Relaxed structures: Mg2CdZnO4

Films of Mg2CdZnO4 with (010) faces were cut to different thicknesses. Each has the bulk's composition, and bare surfaces. Indices refer to the conventional cell of the ordered crystal (Cm). On the hexagonal axes of the simpler crystal in which Zn and Cd aren't told apart, (010) is of the type {11-20}. The in-plane lattice was held at the bulk's, and all atoms relaxed.

Mg2CdZnO4 (Cm), relaxed in HSE06:
{"group": "Cm", "cell": {"a": 12.108, "b": 3.336, "c": 5.806, "beta": 118.21}, "sites": [["Cd", "2a", 0.001, 0.5, 0.8286], ["Mg", "2a", 0.2418, 0.5, 0.4083], ["Mg", "2a", 0.2554, 0, 0.9241], ["O", "2a", 0.1911, 0, 0.5308], ["O", "2a", 0.204, 0.5, 0.0345], ["O", "2a", 0.4248, 0.5, 0.5692], ["O", "2a", 0.4417, 0, 0.1273], ["Zn", "2a", 0.0009, 0, 0.338]]}

The (010) surface of Mg2CdZnO4 (Cm), 5.0 Å film, relaxed in HSE06:
24
Lattice="10.6682 -0.0005 0 -0.0462 5.8042 0 0 0 16.3314" pbc="T T F"
O 6.089 0.929 6.392
O 0.701 1.042 6.515
Cd 10.608 4.864 6.52
O 8.537 4.776 6.572
O 3.289 4.922 6.621
Mg 7.953 0.752 6.658
Mg 2.575 0.865 6.682
Zn 5.155 5.117 6.71
Zn -0.002 1.88 8.166
O 3.218 1.945 8.166
O 8.599 1.867 8.166
Cd 5.405 1.999 8.166
O 0.743 3.705 8.166
Mg 2.701 3.843 8.166
Mg 7.985 3.796 8.166
O 5.994 4.072 8.166
Mg 2.575 0.865 9.65
Zn 5.155 5.117 9.621
Mg 7.953 0.752 9.674
O 3.289 4.922 9.711
O 0.701 1.042 9.816
O 8.537 4.776 9.76
Cd 10.608 4.864 9.811
O 6.089 0.929 9.939

The (010) surface of Mg2CdZnO4 (Cm), 5.0 Å film, relaxed in PBEsol:
24
Lattice="10.6362 -0.0001 0 -0.0458 5.8055 0 0 0 16.3314" pbc="T T F"
O 6.068 0.94 6.371
O 0.682 1.062 6.502
Mg 7.943 0.747 6.646
O 8.505 4.753 6.554
O 3.276 4.915 6.607
Cd 10.575 4.88 6.564
Mg 2.569 0.87 6.67
Zn 5.127 5.151 6.741
Zn -0.007 1.864 8.166
O 3.218 1.94 8.166
O 8.583 1.857 8.166
Cd 5.404 1.994 8.166
O 0.751 3.674 8.166
Mg 2.712 3.841 8.166
Mg 7.965 3.784 8.166
O 5.972 4.075 8.166
Zn 5.127 5.151 9.59
Mg 7.943 0.747 9.685
Mg 2.569 0.87 9.661
O 3.276 4.915 9.725
O 0.682 1.062 9.83
O 8.505 4.753 9.777
Cd 10.575 4.88 9.767
O 6.068 0.94 9.96

The (010) surface of Mg2CdZnO4 (Cm), 5.0 Å film, relaxed in r2SCAN:
24
Lattice="10.6644 -0.006 0 -0.0491 5.8002 0 0 0 16.3314" pbc="T T F"
O 6.092 0.927 6.38
O 0.688 1.049 6.513
Cd 10.61 4.842 6.531
Mg 7.962 0.75 6.645
O 8.53 4.761 6.569
O 3.28 4.919 6.62
Mg 2.57 0.873 6.672
Zn 5.14 5.13 6.726
Zn -0.015 1.865 8.166
O 3.218 1.939 8.166
O 8.594 1.86 8.166
Cd 5.412 1.993 8.166
O 0.753 3.675 8.166
Mg 2.707 3.836 8.166
Mg 7.978 3.787 8.166
O 5.988 4.077 8.166
Zn 5.14 5.13 9.605
Mg 7.962 0.75 9.687
Mg 2.57 0.873 9.659
O 3.28 4.919 9.712
O 0.688 1.049 9.818
O 8.53 4.761 9.762
Cd 10.61 4.842 9.8
O 6.092 0.927 9.951

The (010) surface of Mg2CdZnO4 (Cm), 6.7 Å film, relaxed in HSE06:
32
Lattice="10.6682 -0.0005 0 -0.0462 5.8042 0 0 0 17.997" pbc="T T F"
O 6.064 0.882 6.351
O 0.72 1.069 6.475
O 8.537 4.814 6.534
Cd 10.609 4.901 6.499
Mg 7.928 0.774 6.633
O 3.299 4.917 6.734
Mg 2.569 0.844 6.773
Zn 5.168 5.081 6.815
Zn 10.644 1.939 8.049
O 8.599 1.909 8.088
Cd 5.365 1.958 8.071
O 0.721 3.756 8.142
Mg 7.983 3.831 8.092
O 3.198 1.921 8.239
Mg 2.684 3.82 8.211
O 5.996 4.014 8.218
Mg 8.041 0.918 9.786
O 0.685 1.112 9.779
O 8.509 4.823 9.758
Mg 2.672 0.929 9.905
O 6.078 0.854 9.855
O 3.241 4.812 9.909
Zn 5.287 4.841 9.948
Cd 0.007 4.861 9.926
Zn 10.525 2.178 11.182
Mg 7.88 3.745 11.224
O 8.657 2.014 11.263
Mg 2.571 3.677 11.364
O 3.226 1.913 11.463
Cd 5.298 1.999 11.498
O 6.031 3.97 11.523
O 0.707 3.784 11.646

The (010) surface of Mg2CdZnO4 (Cm), 6.7 Å film, relaxed in PBEsol:
32
Lattice="10.6362 -0.0001 0 -0.0458 5.8055 0 0 0 17.997" pbc="T T F"
O 6.032 0.882 6.316
O 0.708 1.098 6.455
O 8.502 4.797 6.516
Mg 7.91 0.773 6.605
Cd 10.571 4.934 6.58
O 3.288 4.909 6.735
Mg 2.568 0.849 6.754
Zn 5.145 5.107 6.862
Zn 10.605 1.934 8.042
Cd 5.358 1.957 8.047
O 8.579 1.902 8.074
Mg 7.968 3.823 8.095
O 3.195 1.914 8.239
O 0.722 3.737 8.173
Mg 2.691 3.816 8.226
O 5.975 4.014 8.235
O 6.063 0.834 9.824
Mg 8.032 0.913 9.771
O 0.68 1.111 9.762
O 8.491 4.817 9.758
Mg 2.673 0.92 9.903
O 3.238 4.804 9.923
Cd 0.017 4.859 9.95
Zn 5.264 4.836 9.955
Zn 10.486 2.204 11.135
Mg 7.863 3.752 11.243
O 8.629 2.006 11.263
Cd 5.275 2.032 11.417
Mg 2.569 3.676 11.392
O 3.206 1.894 11.481
O 6.003 4.001 11.542
O 0.691 3.784 11.681

The (010) surface of Mg2CdZnO4 (Cm), 6.7 Å film, relaxed in r2SCAN:
32
Lattice="10.6644 -0.006 0 -0.0491 5.8002 0 0 0 17.997" pbc="T T F"
O 6.062 0.873 6.331
O 0.711 1.082 6.471
O 8.53 4.802 6.534
Cd 10.611 4.887 6.527
Mg 7.933 0.774 6.609
O 3.291 4.914 6.744
Mg 2.568 0.852 6.76
Zn 5.157 5.088 6.842
Zn 10.628 1.926 8.049
O 8.593 1.902 8.08
Cd 5.367 1.951 8.059
Mg 7.978 3.823 8.095
O 3.195 1.915 8.239
O 0.725 3.735 8.162
Mg 2.687 3.813 8.223
O 5.991 4.013 8.228
O 6.082 0.832 9.835
Mg 8.044 0.91 9.774
O 0.683 1.116 9.769
O 8.503 4.813 9.758
Mg 2.671 0.926 9.902
O 3.236 4.805 9.917
Zn 5.271 4.829 9.948
Cd 0.01 4.854 9.938
Zn 10.514 2.185 11.155
Mg 7.875 3.75 11.237
O 8.648 2.011 11.253
Mg 2.577 3.677 11.388
O 3.222 1.905 11.463
Cd 5.304 1.99 11.47
O 6.019 3.98 11.526
O 0.705 3.776 11.666

The (010) surface of Mg2CdZnO4 (Cm), 8.3 Å film, relaxed in HSE06:
40
Lattice="10.6682 -0.0005 0 -0.0462 5.8042 0 0 0 19.6627" pbc="T T F"
O 6.095 0.907 6.334
O 0.687 1.042 6.5
Cd 10.597 4.866 6.47
O 8.531 4.806 6.601
Mg 7.946 0.775 6.693
Mg 2.549 0.856 6.737
O 3.302 4.939 6.673
Zn 5.17 5.11 6.75
Zn 10.648 1.902 8.112
Cd 5.364 1.971 8.052
O 0.741 3.716 8.09
O 3.191 1.944 8.194
O 8.604 1.907 8.163
Mg 2.698 3.849 8.171
Mg 7.962 3.824 8.159
O 5.975 4.036 8.173
O 6.091 0.906 9.831
Mg 8.067 0.912 9.831
Mg 2.641 0.977 9.831
O 0.638 1.067 9.831
Cd -0.016 4.773 9.831
O 8.479 4.778 9.831
O 3.241 4.862 9.831
Zn 5.278 4.9 9.831
O 3.191 1.944 11.469
O 8.604 1.907 11.5
Mg 2.698 3.849 11.491
Mg 7.962 3.824 11.504
O 5.975 4.036 11.49
Zn 10.648 1.902 11.55
Cd 5.364 1.971 11.61
O 0.741 3.716 11.573
Mg 2.549 0.856 12.926
Zn 5.17 5.11 12.913
Mg 7.946 0.775 12.97
O 3.302 4.939 12.989
O 8.531 4.806 13.062
O 0.687 1.042 13.163
Cd 10.597 4.866 13.193
O 6.095 0.907 13.328

The (010) surface of Mg2CdZnO4 (Cm), 8.3 Å film, relaxed in PBEsol:
40
Lattice="10.6362 -0.0001 0 -0.0458 5.8055 0 0 0 19.6627" pbc="T T F"
O 6.066 0.919 6.315
O 0.67 1.07 6.488
Cd 10.558 4.893 6.536
O 8.49 4.791 6.579
Mg 7.929 0.778 6.674
Mg 2.545 0.865 6.717
O 3.289 4.934 6.659
Zn 5.143 5.145 6.79
Zn 10.61 1.89 8.116
Cd 5.358 1.968 8.057
O 0.747 3.69 8.103
O 3.187 1.939 8.193
O 8.584 1.902 8.16
Mg 2.708 3.848 8.171
Mg 7.941 3.816 8.157
O 5.951 4.041 8.181
O 6.079 0.896 9.831
Mg 8.062 0.903 9.831
Mg 2.639 0.972 9.831
O 0.626 1.064 9.831
Cd -0.008 4.765 9.831
O 8.458 4.767 9.831
O 3.238 4.862 9.831
Zn 5.254 4.901 9.831
O 3.187 1.939 11.47
O 8.584 1.902 11.503
Zn 10.61 1.89 11.547
Mg 2.708 3.848 11.492
Mg 7.941 3.816 11.506
O 5.951 4.041 11.482
Cd 5.358 1.968 11.605
O 0.747 3.69 11.56
Mg 2.545 0.865 12.946
Zn 5.143 5.145 12.873
Mg 7.929 0.778 12.989
O 3.289 4.934 13.004
O 8.49 4.791 13.084
Cd 10.558 4.893 13.127
O 0.67 1.07 13.175
O 6.066 0.919 13.348

The (010) surface of Mg2CdZnO4 (Cm), 8.3 Å film, relaxed in r2SCAN:
40
Lattice="10.6644 -0.006 0 -0.0491 5.8002 0 0 0 19.6627" pbc="T T F"
O 6.098 0.904 6.324
O 0.674 1.054 6.501
Cd 10.6 4.848 6.489
O 8.524 4.794 6.6
Mg 7.956 0.776 6.676
Mg 2.545 0.867 6.725
O 3.294 4.939 6.676
Zn 5.158 5.123 6.773
Zn 10.634 1.885 8.119
Cd 5.367 1.964 8.054
O 0.75 3.691 8.1
O 3.188 1.939 8.195
O 8.598 1.901 8.164
Mg 2.703 3.844 8.175
Mg 7.954 3.816 8.16
O 5.968 4.039 8.179
O 6.094 0.893 9.831
Mg 8.068 0.903 9.831
Mg 2.638 0.974 9.831
O 0.633 1.067 9.831
Cd -0.02 4.761 9.831
O 8.468 4.765 9.831
O 3.238 4.858 9.831
Zn 5.264 4.895 9.831
O 3.188 1.939 11.467
O 8.598 1.901 11.498
Zn 10.634 1.885 11.544
Mg 2.703 3.844 11.488
Mg 7.954 3.816 11.503
O 5.968 4.039 11.483
Cd 5.367 1.964 11.609
O 0.75 3.691 11.563
Mg 2.545 0.867 12.938
Zn 5.158 5.123 12.889
Mg 7.956 0.776 12.986
O 3.294 4.939 12.987
O 8.524 4.794 13.063
O 0.674 1.054 13.162
Cd 10.6 4.848 13.174
O 6.098 0.904 13.339
